Relaxed structures: Ti4FePd3

Films of Ti4FePd3 with (110) faces were cut to different thicknesses. Each has the bulk's composition, and bare surfaces. Indices refer to the conventional cell of the ordered crystal (P4/mmm). The in-plane lattice was held at the bulk's, and all atoms relaxed.

The (110) surface of Ti4FePd3 (P4/mmm), 4.0 Å film, spin-polarized, relaxed in r2SCAN (doubtful):
16
Lattice="14.3888 0 0 0 4.0457 0 0 0 15.001" pbc="T T F"
Ti 1.507 2.023 6.392
Ti 12.882 2.023 6.392
Fe 0 0 6.644
Pd 3.281 0 6.583
Pd 7.194 0 6.602
Pd 11.108 0 6.583
Ti 5.258 2.023 6.564
Ti 9.131 2.023 6.564
Ti 5.258 0 8.437
Ti 9.131 0 8.437
Fe 0 2.023 8.357
Pd 3.281 2.023 8.418
Pd 7.194 2.023 8.399
Pd 11.108 2.023 8.418
Ti 1.507 0 8.609
Ti 12.882 0 8.609

The (110) surface of Ti4FePd3 (P4/mmm), 4.0 Å film, spin-polarized, relaxed in PBEsol:
16
Lattice="14.375 0 0 0 4.0024 0 0 0 15.001" pbc="T T F"
Ti 1.416 2.001 6.427
Ti 12.959 2.001 6.427
Pd 3.264 0 6.605
Pd 7.187 0 6.628
Pd 11.111 0 6.605
Ti 5.232 2.001 6.574
Ti 9.143 2.001 6.574
Fe 0 0 6.661
Fe 0 2.001 8.34
Ti 5.232 0 8.427
Ti 9.143 0 8.427
Pd 3.264 2.001 8.396
Pd 7.187 2.001 8.373
Pd 11.111 2.001 8.396
Ti 1.416 0 8.575
Ti 12.959 0 8.575

The (110) surface of Ti4FePd3 (P4/mmm), 6.0 Å film, relaxed in r2SCAN:
24
Lattice="14.3888 0 0 0 4.0457 0 0 0 17.002" pbc="T T F"
Ti 1.395 2.023 6.29
Ti 12.993 2.023 6.29
Fe 0 0 6.61
Pd 3.342 0 6.572
Pd 7.194 0 6.611
Pd 11.047 0 6.572
Ti 5.191 2.023 6.668
Ti 9.198 2.023 6.668
Ti 1.47 0 8.501
Ti 5.265 0 8.501
Ti 9.123 0 8.501
Ti 12.919 0 8.501
Fe 0 2.023 8.501
Pd 3.094 2.023 8.501
Pd 7.194 2.023 8.501
Pd 11.295 2.023 8.501
Ti 5.191 2.023 10.334
Ti 9.198 2.023 10.334
Fe 0 0 10.392
Pd 3.342 0 10.43
Pd 7.194 0 10.391
Pd 11.047 0 10.43
Ti 1.395 2.023 10.712
Ti 12.993 2.023 10.712

The (110) surface of Ti4FePd3 (P4/mmm), 6.0 Å film, relaxed in PBEsol:
24
Lattice="14.375 0 0 0 4.0024 0 0 0 17.002" pbc="T T F"
Ti 1.397 2.001 6.314
Ti 12.978 2.001 6.314
Fe 0 0 6.613
Pd 3.336 0 6.592
Pd 7.187 0 6.631
Pd 11.039 0 6.592
Ti 5.198 2.001 6.667
Ti 9.177 2.001 6.667
Ti 1.469 0 8.501
Ti 5.26 0 8.501
Ti 9.115 0 8.501
Ti 12.906 0 8.501
Fe 0 2.001 8.501
Pd 3.128 2.001 8.501
Pd 7.187 2.001 8.501
Pd 11.247 2.001 8.501
Ti 5.198 2.001 10.335
Ti 9.177 2.001 10.335
Fe 0 0 10.389
Pd 3.336 0 10.41
Pd 7.187 0 10.371
Pd 11.039 0 10.41
Ti 1.397 2.001 10.688
Ti 12.978 2.001 10.688

The (110) surface of Ti4FePd3 (P4/mmm), 8.0 Å film, relaxed in r2SCAN:
32
Lattice="14.3888 0 0 0 4.0457 0 0 0 19.0031" pbc="T T F"
Ti 1.408 2.023 6.24
Ti 12.981 2.023 6.24
Fe 0 0 6.568
Pd 3.448 0 6.58
Pd 10.941 0 6.58
Ti 5.349 2.023 6.556
Ti 9.04 2.023 6.556
Pd 7.194 0 6.671
Ti 1.483 0 8.388
Ti 12.906 0 8.388
Fe 0 2.023 8.438
Pd 3.176 2.023 8.464
Pd 7.194 2.023 8.526
Pd 11.213 2.023 8.464
Ti 5.222 0 8.551
Ti 9.166 0 8.551
Pd 3.176 0 10.539
Pd 7.194 0 10.477
Pd 11.213 0 10.539
Ti 5.222 2.023 10.453
Ti 9.166 2.023 10.453
Fe 0 0 10.565
Ti 1.483 2.023 10.615
Ti 12.906 2.023 10.615
Pd 7.194 2.023 12.333
Ti 5.349 0 12.447
Ti 9.04 0 12.447
Fe 0 2.023 12.435
Pd 3.448 2.023 12.423
Pd 10.941 2.023 12.423
Ti 1.408 0 12.763
Ti 12.981 0 12.763

The (110) surface of Ti4FePd3 (P4/mmm), 8.0 Å film, relaxed in PBEsol:
32
Lattice="14.375 0 0 0 4.0024 0 0 0 19.0031" pbc="T T F"
Ti 1.411 2.001 6.275
Ti 12.964 2.001 6.275
Fe 0 0 6.574
Pd 3.416 0 6.604
Pd 10.959 0 6.604
Ti 5.316 2.001 6.617
Ti 9.059 2.001 6.617
Pd 7.187 0 6.687
Ti 1.474 0 8.404
Ti 12.901 0 8.404
Fe 0 2.001 8.444
Pd 3.196 2.001 8.478
Pd 7.187 2.001 8.531
Pd 11.179 2.001 8.478
Ti 5.222 0 8.564
Ti 9.153 0 8.564
Ti 5.222 2.001 10.439
Ti 9.153 2.001 10.439
Pd 3.196 0 10.525
Pd 7.187 0 10.472
Pd 11.179 0 10.525
Fe 0 0 10.559
Ti 1.474 2.001 10.599
Ti 12.901 2.001 10.599
Pd 7.187 2.001 12.316
Ti 5.316 0 12.386
Ti 9.059 0 12.386
Fe 0 2.001 12.429
Pd 3.416 2.001 12.399
Pd 10.959 2.001 12.399
Ti 1.411 0 12.728
Ti 12.964 0 12.728

The (110) surface of Ti4FePd3 (P4/mmm), 10.0 Å film, relaxed in r2SCAN:
40
Lattice="14.3888 0 0 0 4.0457 0 0 0 21.0041" pbc="T T F"
Ti 1.402 2.023 6.206
Ti 12.987 2.023 6.206
Fe 0 0 6.519
Pd 3.462 0 6.56
Pd 10.927 0 6.56
Ti 5.353 2.023 6.635
Ti 9.036 2.023 6.635
Pd 7.194 0 6.676
Ti 1.495 0 8.329
Ti 12.894 0 8.329
Fe 0 2.023 8.397
Pd 3.187 2.023 8.439
Pd 11.201 2.023 8.439
Ti 5.24 0 8.564
Ti 9.149 0 8.564
Pd 7.194 2.023 8.558
Fe 0 0 10.502
Pd 3.207 0 10.502
Pd 7.194 0 10.502
Pd 11.181 0 10.502
Ti 1.461 2.023 10.502
Ti 5.214 2.023 10.502
Ti 9.175 2.023 10.502
Ti 12.928 2.023 10.502
Ti 5.24 0 12.44
Ti 9.149 0 12.44
Pd 7.194 2.023 12.446
Fe 0 2.023 12.607
Pd 3.187 2.023 12.566
Pd 11.201 2.023 12.566
Ti 1.495 0 12.675
Ti 12.894 0 12.675
Pd 7.194 0 14.328
Pd 3.462 0 14.444
Pd 10.927 0 14.444
Ti 5.353 2.023 14.37
Ti 9.036 2.023 14.37
Fe 0 0 14.485
Ti 1.402 2.023 14.798
Ti 12.987 2.023 14.798

The (110) surface of Ti4FePd3 (P4/mmm), 10.0 Å film, relaxed in PBEsol:
40
Lattice="14.375 0 0 0 4.0024 0 0 0 21.0041" pbc="T T F"
Ti 1.402 2.001 6.27
Ti 12.973 2.001 6.27
Fe 0 0 6.534
Pd 3.448 0 6.6
Pd 10.927 0 6.6
Pd 7.187 0 6.705
Ti 5.335 2.001 6.665
Ti 9.04 2.001 6.665
Ti 1.489 0 8.363
Ti 12.886 0 8.363
Fe 0 2.001 8.407
Pd 3.228 2.001 8.472
Pd 11.147 2.001 8.472
Ti 5.244 0 8.583
Ti 9.131 0 8.583
Pd 7.187 2.001 8.566
Fe 0 0 10.502
Pd 3.224 0 10.502
Pd 7.187 0 10.502
Pd 11.151 0 10.502
Ti 1.45 2.001 10.502
Ti 5.223 2.001 10.502
Ti 9.152 2.001 10.502
Ti 12.925 2.001 10.502
Ti 5.244 0 12.422
Ti 9.131 0 12.422
Pd 7.187 2.001 12.438
Pd 3.228 2.001 12.532
Pd 11.147 2.001 12.532
Ti 1.489 0 12.641
Ti 12.886 0 12.641
Fe 0 2.001 12.597
Pd 7.187 0 14.299
Ti 5.335 2.001 14.339
Ti 9.04 2.001 14.339
Pd 3.448 0 14.404
Pd 10.927 0 14.404
Fe 0 0 14.47
Ti 1.402 2.001 14.734
Ti 12.973 2.001 14.734
